Relaxed structures: AgGaOTe

In AgGaOTe at 2 GPa, every Ag atom was replaced by Cu or Au. Each began in the structure of AgGaOTe, and the atoms and the lattice relaxed at 2 GPa within its symmetry.

CuGaOTe (R3m), at 2 GPa, relaxed in LDA:
{"group": "R3m", "cell": {"a": 3.414, "c": 17.815}, "sites": [["Cu", "3a", 0, 0, 0.5144], ["Ga", "3a", 0, 0, 0.9665], ["O", "3a", 0, 0, 0.2611], ["Te", "3a", 0, 0, 0.758]]}

AuGaOTe (R3m), at 2 GPa, relaxed in LDA:
{"group": "R3m", "cell": {"a": 3.04, "c": 25.805}, "sites": [["Au", "3a", 0, 0, 0.4908], ["Ga", "3a", 0, 0, 0.0261], ["O", "3a", 0, 0, 0.7191], ["Te", "3a", 0, 0, 0.264]]}
